Crystal record: MgCd3Zn2Te6 (Cm)

This crystal was built from MgCd3Zn2S6 (Cm; itself made from ZnS by substitution) by replacing S by Te.

We optimised the atoms and lattice with plane-wave HSE06 in VASP, keeping the symmetry. For comparison we relaxed it with r2SCAN (VASP), the machine-learned potential PET-OMat-S and PBEsol (GPAW).

Computing times, on virtual CPUs of a shared Intel Xeon server
Method | k-points | One run
HSE06 (VASP) | 3×2×3 | not given
PBEsol (GPAW) | 6×4×6 | 5.1 min on 8 CPUs
r2SCAN (VASP) | 6×4×6 | not given
PET-OMat-S | n/a | under 1 s on 1 CPU
One run is the wall time to compute the 12-atom cell from scratch, at fixed geometry with those k-points, plus any analysis of its bands, orbitals and charges, which differs between methods. Semilocal runs correct the energies, forces and stresses of HSE06 (VASP) for a coarse k-mesh, and a single run's time leaves them out.

Spin-orbit coupling is left out of the properties listed below, though the crystal holds Te. The HSE06 k-mesh is coarse, which can put its gap about 0.1 eV off.

The crystal is monoclinic (Cm). Its primitive cell in fractional coordinates:
a, b, c = 4.514, 7.43, 11.967 Å; α, β, γ = 90.02°, 100.87°, 90°
Mg 0.5581 0.998 0.1163
Te 0.8826 0.6185 0.7652
Te 0.4471 0.12 0.8942
Te 0.2221 0.6138 0.4442
Te 0.7765 0.141 0.553
Te 0.5618 0.6204 0.1236
Te 0.1096 0.1404 0.2193
Zn 0.7748 0.5001 0.5496
Zn 0.1135 0.5007 0.2269
Cd 0.8873 0.9988 0.7747
Cd 0.4457 0.501 0.8913
Cd 0.2209 0.9973 0.4417

Mg has 4 Te at 2.76 to 2.81 Å; Zn has 4 Te at 2.67 to 2.71 Å; Cd has 4 Te at 2.81 to 2.87 Å.

Property | HSE06 | r2SCAN | PET-OMat-S | PBEsol
Band gap (eV) | 1.82 | 1.43 | n/a | 0.93
Formation energy (eV/atom) | −0.654 | −0.630 | −0.524 | −0.444
Volume per atom (Å³) | 32.85 | 32.68 | 33.70 | 31.66
Bulk modulus (GPa) | n/a | n/a | 36 | n/a
Harmonic-mean electron mass (m_e) | n/a | 0.120 | n/a | n/a
Harmonic-mean hole mass (m_e) | n/a | 0.31 | n/a | n/a

In HSE06 the gap is direct; the valence edge is mainly Te p; the conduction edge is mainly Te s, Zn s and Cd s.

At 0 K, PET-OMat-S finds no imaginary vibration in a supercell of 48 atoms.